Relaxed structures: Y2ScIrGa3Ge2

In Y2ScIrGa3Ge2, a fraction x of the Ge atoms was replaced by Sn. Every composition used one cell of 9 atoms with 2 of these sites, and the atoms and the lattice relaxed.

Y2ScIrGa3Ge2 (Amm2), relaxed in PBEsol (our DFT code):
{"group": "Amm2", "cell": {"a": 4.123, "b": 11.693, "c": 6.872}, "sites": [["Ga", "2b", 0.5, 0, 0.0225], ["Ga", "4e", 0.5, 0.118, 0.6713], ["Ge", "4e", 0.5, 0.1602, 0.2925], ["Ir", "2a", 0, 0, 0.7781], ["Sc", "2a", 0, 0, 0.3843], ["Y", "4d", 0, 0.2067, 0.0006]]}

Y2ScIrGa3Ge2 (Amm2), relaxed in N12 (VASP):
{"group": "Amm2", "cell": {"a": 4.111, "b": 11.61, "c": 6.831}, "sites": [["Ga", "2b", 0.5, 0, 0.025], ["Ga", "4e", 0.5, 0.1189, 0.6702], ["Ge", "4e", 0.5, 0.1605, 0.293], ["Ir", "2a", 0, 0, 0.7781], ["Sc", "2a", 0, 0, 0.3797], ["Y", "4d", 0, 0.2081, 0.0024]]}

Y2ScIrGa3Ge2 (Amm2), relaxed in r2SCAN+SOC (our DFT code):
{"group": "Amm2", "cell": {"a": 4.152, "b": 11.799, "c": 6.929}, "sites": [["Ga", "2b", 0.5, 0, 0.0211], ["Ga", "4e", 0.5, 0.1168, 0.6717], ["Ge", "4e", 0.5, 0.16, 0.2924], ["Ir", "2a", 0, 0, 0.7784], ["Sc", "2a", 0, 0, 0.3863], ["Y", "4d", 0, 0.2062, 0]]}

Y2ScIrGa3Ge2 (Amm2), relaxed in HSE06 (our DFT code):
{"group": "Amm2", "cell": {"a": 4.155, "b": 11.783, "c": 6.918}, "sites": [["Ga", "2b", 0.5, 0, 0.0216], ["Ga", "4e", 0.5, 0.117, 0.6718], ["Ge", "4e", 0.5, 0.1604, 0.2922], ["Ir", "2a", 0, 0, 0.7786], ["Sc", "2a", 0, 0, 0.3854], ["Y", "4d", 0, 0.2064, 0.0001]]}

Y2ScIrGa3SnGe (Pm), relaxed in PBEsol (our DFT code):
{"group": "Pm", "cell": {"a": 6.911, "b": 4.165, "c": 6.92, "beta": 118.74}, "sites": [["Ga", "1b", 0.2179, 0.5, 0.4471], ["Ga", "1b", 0.4384, 0.5, 0.2014], ["Ga", "1b", 0.9832, 0.5, 0.9902], ["Ge", "1b", 0.5488, 0.5, 0.8672], ["Ir", "1a", 0.2214, 0, 0.2216], ["Sc", "1a", 0.5969, 0, 0.6096], ["Sn", "1b", 0.8663, 0.5, 0.5479], ["Y", "1a", 0.2178, 0, 0.8061], ["Y", "1a", 0.7955, 0, 0.195]]}

Y2ScIrGa3SnGe (Pm), relaxed in N12 (VASP):
{"group": "Pm", "cell": {"a": 6.855, "b": 4.16, "c": 6.874, "beta": 118.72}, "sites": [["Ga", "1b", 0.2199, 0.5, 0.4495], ["Ga", "1b", 0.4396, 0.5, 0.2], ["Ga", "1b", 0.9794, 0.5, 0.9876], ["Ge", "1b", 0.548, 0.5, 0.8674], ["Ir", "1a", 0.2223, 0, 0.2221], ["Sc", "1a", 0.6032, 0, 0.6163], ["Sn", "1b", 0.8657, 0.5, 0.5468], ["Y", "1a", 0.2167, 0, 0.8017], ["Y", "1a", 0.7913, 0, 0.1947]]}

Y2ScIrGa3SnGe (Pm), relaxed in r2SCAN+SOC (our DFT code):
{"group": "Pm", "cell": {"a": 6.98, "b": 4.195, "c": 6.984, "beta": 118.74}, "sites": [["Ga", "1b", 0.217, 0.5, 0.4448], ["Ga", "1b", 0.4372, 0.5, 0.2036], ["Ga", "1b", 0.9858, 0.5, 0.9917], ["Ge", "1b", 0.5492, 0.5, 0.8669], ["Ir", "1a", 0.221, 0, 0.2212], ["Sc", "1a", 0.5943, 0, 0.6067], ["Sn", "1b", 0.8664, 0.5, 0.5485], ["Y", "1a", 0.218, 0, 0.8077], ["Y", "1a", 0.797, 0, 0.1949]]}

Y2ScIrGa3SnGe (Pm), relaxed in HSE06 (our DFT code):
{"group": "Pm", "cell": {"a": 6.966, "b": 4.197, "c": 6.974, "beta": 118.79}, "sites": [["Ga", "1b", 0.2172, 0.5, 0.4449], ["Ga", "1b", 0.4375, 0.5, 0.2031], ["Ga", "1b", 0.9843, 0.5, 0.9907], ["Ge", "1b", 0.5489, 0.5, 0.8678], ["Ir", "1a", 0.221, 0, 0.2211], ["Sc", "1a", 0.596, 0, 0.6079], ["Sn", "1b", 0.867, 0.5, 0.5481], ["Y", "1a", 0.2175, 0, 0.8069], ["Y", "1a", 0.7967, 0, 0.1956]]}

Y2ScIrGa3Sn2 (Amm2), relaxed in PBEsol (our DFT code):
{"group": "Amm2", "cell": {"a": 4.213, "b": 12.09, "c": 7.231}, "sites": [["Ga", "2b", 0.5, 0, 0.0039], ["Ga", "4e", 0.5, 0.1152, 0.6761], ["Ir", "2a", 0, 0, 0.7796], ["Sc", "2a", 0, 0, 0.4124], ["Sn", "4e", 0.5, 0.1577, 0.2917], ["Y", "4d", 0, 0.1985, 0.9911]]}

Y2ScIrGa3Sn2 (Amm2), relaxed in HSE06 (our DFT code):
{"group": "Amm2", "cell": {"a": 4.246, "b": 12.2, "c": 7.282}, "sites": [["Ga", "2b", 0.5, 0, 0.0035], ["Ga", "4e", 0.5, 0.1142, 0.6767], ["Ir", "2a", 0, 0, 0.7799], ["Sc", "2a", 0, 0, 0.4133], ["Sn", "4e", 0.5, 0.1581, 0.2916], ["Y", "4d", 0, 0.1979, 0.9903]]}
